Relaxed structures: NaCaCdBi

In NaCaCdBi, every Bi atom was replaced by P, As or Sb. Each began in the structure of NaCaCdBi, and the atoms and the lattice relaxed within its symmetry.

NaCaCdBi (F-43m), relaxed in PBEsol (VASP):
{"group": "F-43m", "cell": {"a": 7.596}, "sites": [["Bi", "4d", 0.25, 0.25, 0.75], ["Ca", "4b", 0, 0, 0.5], ["Cd", "4c", 0.25, 0.25, 0.25], ["Na", "4a", 0, 0, 0]]}

NaCaCdBi (F-43m), relaxed in r2SCAN (VASP):
{"group": "F-43m", "cell": {"a": 7.677}, "sites": [["Bi", "4d", 0.25, 0.25, 0.75], ["Ca", "4b", 0, 0, 0.5], ["Cd", "4c", 0.25, 0.25, 0.25], ["Na", "4a", 0, 0, 0]]}

NaCaCdBi (F-43m), relaxed in PBEsol+D3(BJ) (GPAW):
{"group": "F-43m", "cell": {"a": 7.431}, "sites": [["Bi", "4d", 0.25, 0.25, 0.75], ["Ca", "4b", 0, 0, 0.5], ["Cd", "4c", 0.25, 0.25, 0.25], ["Na", "4a", 0, 0, 0]]}

NaCaCdBi (F-43m), relaxed in SCAN+rVV10 (VASP):
{"group": "F-43m", "cell": {"a": 7.601}, "sites": [["Bi", "4d", 0.25, 0.25, 0.75], ["Ca", "4b", 0, 0, 0.5], ["Cd", "4c", 0.25, 0.25, 0.25], ["Na", "4a", 0, 0, 0]]}

NaCaCdBi (F-43m), relaxed in MS2 (GPAW):
{"group": "F-43m", "cell": {"a": 7.642}, "sites": [["Bi", "4d", 0.25, 0.25, 0.75], ["Ca", "4b", 0, 0, 0.5], ["Cd", "4c", 0.25, 0.25, 0.25], ["Na", "4a", 0, 0, 0]]}

NaCaCdBi (F-43m), relaxed in HSEsol (VASP):
{"group": "F-43m", "cell": {"a": 7.623}, "sites": [["Bi", "4d", 0.25, 0.25, 0.75], ["Ca", "4b", 0, 0, 0.5], ["Cd", "4c", 0.25, 0.25, 0.25], ["Na", "4a", 0, 0, 0]]}

NaCaCdBi (F-43m), relaxed in LDA (SIESTA):
{"group": "F-43m", "cell": {"a": 7.442}, "sites": [["Bi", "4d", 0.25, 0.25, 0.75], ["Ca", "4b", 0, 0, 0.5], ["Cd", "4c", 0.25, 0.25, 0.25], ["Na", "4a", 0, 0, 0]]}

NaCaCdP (F-43m), relaxed in PBEsol (VASP):
{"group": "F-43m", "cell": {"a": 7.104}, "sites": [["Ca", "4b", 0, 0, 0.5], ["Cd", "4c", 0.25, 0.25, 0.25], ["Na", "4a", 0, 0, 0], ["P", "4d", 0.25, 0.25, 0.75]]}

NaCaCdP (F-43m), relaxed in r2SCAN (VASP):
{"group": "F-43m", "cell": {"a": 7.172}, "sites": [["Ca", "4b", 0, 0, 0.5], ["Cd", "4c", 0.25, 0.25, 0.25], ["Na", "4a", 0, 0, 0], ["P", "4d", 0.25, 0.25, 0.75]]}

NaCaCdP (F-43m), relaxed in PBEsol+D3(BJ) (GPAW):
{"group": "F-43m", "cell": {"a": 6.967}, "sites": [["Ca", "4b", 0, 0, 0.5], ["Cd", "4c", 0.25, 0.25, 0.25], ["Na", "4a", 0, 0, 0], ["P", "4d", 0.25, 0.25, 0.75]]}

NaCaCdP (F-43m), relaxed in SCAN+rVV10 (VASP):
{"group": "F-43m", "cell": {"a": 7.13}, "sites": [["Ca", "4b", 0, 0, 0.5], ["Cd", "4c", 0.25, 0.25, 0.25], ["Na", "4a", 0, 0, 0], ["P", "4d", 0.25, 0.25, 0.75]]}

NaCaCdP (F-43m), relaxed in MS2 (GPAW):
{"group": "F-43m", "cell": {"a": 7.17}, "sites": [["Ca", "4b", 0, 0, 0.5], ["Cd", "4c", 0.25, 0.25, 0.25], ["Na", "4a", 0, 0, 0], ["P", "4d", 0.25, 0.25, 0.75]]}

NaCaCdP (F-43m), relaxed in HSEsol (VASP):
{"group": "F-43m", "cell": {"a": 7.124}, "sites": [["Ca", "4b", 0, 0, 0.5], ["Cd", "4c", 0.25, 0.25, 0.25], ["Na", "4a", 0, 0, 0], ["P", "4d", 0.25, 0.25, 0.75]]}

NaCaCdP (F-43m), relaxed in LDA (SIESTA):
{"group": "F-43m", "cell": {"a": 6.975}, "sites": [["Ca", "4b", 0, 0, 0.5], ["Cd", "4c", 0.25, 0.25, 0.25], ["Na", "4a", 0, 0, 0], ["P", "4d", 0.25, 0.25, 0.75]]}

NaCaCdAs (F-43m), relaxed in PBEsol (VASP):
{"group": "F-43m", "cell": {"a": 7.219}, "sites": [["As", "4d", 0.25, 0.25, 0.75], ["Ca", "4b", 0, 0, 0.5], ["Cd", "4c", 0.25, 0.25, 0.25], ["Na", "4a", 0, 0, 0]]}

NaCaCdAs (F-43m), relaxed in r2SCAN (VASP):
{"group": "F-43m", "cell": {"a": 7.284}, "sites": [["As", "4d", 0.25, 0.25, 0.75], ["Ca", "4b", 0, 0, 0.5], ["Cd", "4c", 0.25, 0.25, 0.25], ["Na", "4a", 0, 0, 0]]}

NaCaCdAs (F-43m), relaxed in PBEsol+D3(BJ) (GPAW):
{"group": "F-43m", "cell": {"a": 7.073}, "sites": [["As", "4d", 0.25, 0.25, 0.75], ["Ca", "4b", 0, 0, 0.5], ["Cd", "4c", 0.25, 0.25, 0.25], ["Na", "4a", 0, 0, 0]]}

NaCaCdAs (F-43m), relaxed in SCAN+rVV10 (VASP):
{"group": "F-43m", "cell": {"a": 7.238}, "sites": [["As", "4d", 0.25, 0.25, 0.75], ["Ca", "4b", 0, 0, 0.5], ["Cd", "4c", 0.25, 0.25, 0.25], ["Na", "4a", 0, 0, 0]]}

NaCaCdAs (F-43m), relaxed in MS2 (GPAW):
{"group": "F-43m", "cell": {"a": 7.278}, "sites": [["As", "4d", 0.25, 0.25, 0.75], ["Ca", "4b", 0, 0, 0.5], ["Cd", "4c", 0.25, 0.25, 0.25], ["Na", "4a", 0, 0, 0]]}

NaCaCdAs (F-43m), relaxed in HSEsol (VASP):
{"group": "F-43m", "cell": {"a": 7.236}, "sites": [["As", "4d", 0.25, 0.25, 0.75], ["Ca", "4b", 0, 0, 0.5], ["Cd", "4c", 0.25, 0.25, 0.25], ["Na", "4a", 0, 0, 0]]}

NaCaCdAs (F-43m), relaxed in LDA (SIESTA):
{"group": "F-43m", "cell": {"a": 7.082}, "sites": [["As", "4d", 0.25, 0.25, 0.75], ["Ca", "4b", 0, 0, 0.5], ["Cd", "4c", 0.25, 0.25, 0.25], ["Na", "4a", 0, 0, 0]]}

NaCaCdSb (F-43m), relaxed in PBEsol (VASP):
{"group": "F-43m", "cell": {"a": 7.495}, "sites": [["Ca", "4b", 0, 0, 0.5], ["Cd", "4c", 0.25, 0.25, 0.25], ["Na", "4a", 0, 0, 0], ["Sb", "4d", 0.25, 0.25, 0.75]]}

NaCaCdSb (F-43m), relaxed in r2SCAN (VASP):
{"group": "F-43m", "cell": {"a": 7.583}, "sites": [["Ca", "4b", 0, 0, 0.5], ["Cd", "4c", 0.25, 0.25, 0.25], ["Na", "4a", 0, 0, 0], ["Sb", "4d", 0.25, 0.25, 0.75]]}

NaCaCdSb (F-43m), relaxed in PBEsol+D3(BJ) (GPAW):
{"group": "F-43m", "cell": {"a": 7.332}, "sites": [["Ca", "4b", 0, 0, 0.5], ["Cd", "4c", 0.25, 0.25, 0.25], ["Na", "4a", 0, 0, 0], ["Sb", "4d", 0.25, 0.25, 0.75]]}

NaCaCdSb (F-43m), relaxed in SCAN+rVV10 (VASP):
{"group": "F-43m", "cell": {"a": 7.515}, "sites": [["Ca", "4b", 0, 0, 0.5], ["Cd", "4c", 0.25, 0.25, 0.25], ["Na", "4a", 0, 0, 0], ["Sb", "4d", 0.25, 0.25, 0.75]]}

NaCaCdSb (F-43m), relaxed in MS2 (GPAW):
{"group": "F-43m", "cell": {"a": 7.55}, "sites": [["Ca", "4b", 0, 0, 0.5], ["Cd", "4c", 0.25, 0.25, 0.25], ["Na", "4a", 0, 0, 0], ["Sb", "4d", 0.25, 0.25, 0.75]]}

NaCaCdSb (F-43m), relaxed in HSEsol (VASP):
{"group": "F-43m", "cell": {"a": 7.522}, "sites": [["Ca", "4b", 0, 0, 0.5], ["Cd", "4c", 0.25, 0.25, 0.25], ["Na", "4a", 0, 0, 0], ["Sb", "4d", 0.25, 0.25, 0.75]]}

NaCaCdSb (F-43m), relaxed in LDA (SIESTA):
{"group": "F-43m", "cell": {"a": 7.345}, "sites": [["Ca", "4b", 0, 0, 0.5], ["Cd", "4c", 0.25, 0.25, 0.25], ["Na", "4a", 0, 0, 0], ["Sb", "4d", 0.25, 0.25, 0.75]]}

NaCaCdSb (F-43m), held on the lattice of NaCaCdBi, relaxed in HSE06 (VASP):
{"group": "F-43m", "cell": {"a": 7.726}, "sites": [["Ca", "4b", 0, 0, 0.5], ["Cd", "4c", 0.25, 0.25, 0.25], ["Na", "4a", 0, 0, 0], ["Sb", "4d", 0.25, 0.25, 0.75]]}

NaCaCdSb (F-43m), held on the lattice of NaCaCdBi, relaxed in PBEsol (VASP):
{"group": "F-43m", "cell": {"a": 7.596}, "sites": [["Ca", "4b", 0, 0, 0.5], ["Cd", "4c", 0.25, 0.25, 0.25], ["Na", "4a", 0, 0, 0], ["Sb", "4d", 0.25, 0.25, 0.75]]}

NaCaCdSb (F-43m), held on the lattice of NaCaCdBi, relaxed in r2SCAN (VASP):
{"group": "F-43m", "cell": {"a": 7.677}, "sites": [["Ca", "4b", 0, 0, 0.5], ["Cd", "4c", 0.25, 0.25, 0.25], ["Na", "4a", 0, 0, 0], ["Sb", "4d", 0.25, 0.25, 0.75]]}

NaCaCdSb (F-43m), held on the lattice of NaCaCdBi, relaxed in PBEsol+D3(BJ) (GPAW):
{"group": "F-43m", "cell": {"a": 7.431}, "sites": [["Ca", "4b", 0, 0, 0.5], ["Cd", "4c", 0.25, 0.25, 0.25], ["Na", "4a", 0, 0, 0], ["Sb", "4d", 0.25, 0.25, 0.75]]}

NaCaCdSb (F-43m), held on the lattice of NaCaCdBi, relaxed in SCAN+rVV10 (VASP):
{"group": "F-43m", "cell": {"a": 7.601}, "sites": [["Ca", "4b", 0, 0, 0.5], ["Cd", "4c", 0.25, 0.25, 0.25], ["Na", "4a", 0, 0, 0], ["Sb", "4d", 0.25, 0.25, 0.75]]}

NaCaCdSb (F-43m), held on the lattice of NaCaCdBi, relaxed in MS2 (GPAW):
{"group": "F-43m", "cell": {"a": 7.642}, "sites": [["Ca", "4b", 0, 0, 0.5], ["Cd", "4c", 0.25, 0.25, 0.25], ["Na", "4a", 0, 0, 0], ["Sb", "4d", 0.25, 0.25, 0.75]]}

NaCaCdSb (F-43m), held on the lattice of NaCaCdBi, relaxed in HSEsol (VASP):
{"group": "F-43m", "cell": {"a": 7.623}, "sites": [["Ca", "4b", 0, 0, 0.5], ["Cd", "4c", 0.25, 0.25, 0.25], ["Na", "4a", 0, 0, 0], ["Sb", "4d", 0.25, 0.25, 0.75]]}

NaCaCdSb (F-43m), held on the lattice of NaCaCdBi, relaxed in LDA (SIESTA):
{"group": "F-43m", "cell": {"a": 7.442}, "sites": [["Ca", "4b", 0, 0, 0.5], ["Cd", "4c", 0.25, 0.25, 0.25], ["Na", "4a", 0, 0, 0], ["Sb", "4d", 0.25, 0.25, 0.75]]}
